Tetragonal FeIr4AgGa2 from first principles

This crystal was modelled from FeRh4CuGa2 (P4/mmm) by replacing Cu by Ag, then replacing Rh by Ir.

Method
The geometry is from PBEsol (VASP, 450 eV cutoff) under symmetry constraints. Single-point runs followed with r2SCAN (VASP). Values from the machine-learned potential MACE-MPA-0 follow a separate relaxation.

Computing times, on virtual CPUs of a shared AMD EPYC server
Method | k-points | One run
PBEsol (VASP) | 9×9×6 | not given
r2SCAN (VASP) | 9×9×6 | not given
SCAN+rVV10 (VASP) | 9×9×6 | not given
MACE-MPA-0 | n/a | under 1 s on 1 CPU
PBEsol+DMFT (w2dynamics) | 10×10×6 | 6.9 min on 8 CPUs
One run is the wall time to compute the 8-atom cell from scratch, at fixed geometry with those k-points, plus any analysis of its bands, orbitals and charges, which differs between methods. DMFT's k-points and times are for primitive cells, which can have fewer atoms, and one run covers its bands and all the iterations of its loop.

The anisotropy is the energy with the spins across an axis, as a mean over such directions, less that with them along it. Here that axis is the crystal's main axis of symmetry. It is the spin-orbit part alone, with no dipolar or shape energy, for a perfectly ordered crystal at 0 K, from the magnetic force theorem on a finer k-mesh than the one listed (in the first method, 15×15×10). In tests on 17 metals, PBEsol gave the measured sign for 16, but came within a factor of two for only 10. Bulk FeIr4AgGa2 was computed with parallel spins. At its relaxed geometry under PBEsol, one antiparallel start ends about 70 meV per magnetic atom higher, and no other order was tried.

Structure
The crystal is tetragonal, P4/mmm (No. 123), with a = 4.225 Å, c = 6.286 Å. Its sites are Fe 1a (0, 0, 0); Ag 1d (1/2, 1/2, 1/2); Ga 1b (0, 0, 1/2), 1c (1/2, 1/2, 0); Ir 4i (0, 1/2, 0.234).

Properties
Formation energy (eV/atom): PBEsol gives −0.049, MACE-MPA-0 gives −0.065
Spin moment per atom (μB): PBEsol gives 0.51, r2SCAN gives 0.55
Volume per atom (Å³): PBEsol gives 14.02, MACE-MPA-0 gives 14.63
Magnetocrystalline anisotropy (positive for an easy axis), in meV/atom: PBEsol gives −0.453

It has no band gap in PBEsol, and the states at the Fermi level are mainly Ir d. Dynamical mean-field theory (PBEsol+DMFT in w2dynamics; U = 6.6 eV and J = 0.82 eV on Fe d) describes the paramagnet at 600 K. Such results depend on U and J. The paramagnet is a bad metal, in which d electrons of Fe scatter too strongly to form quasiparticles, so it has no mass enhancement. It has unscreened d moments of up to 2.8 μB.

Stability
At 0 K, MACE-MPA-0 finds no imaginary vibration in a supercell of 64 atoms.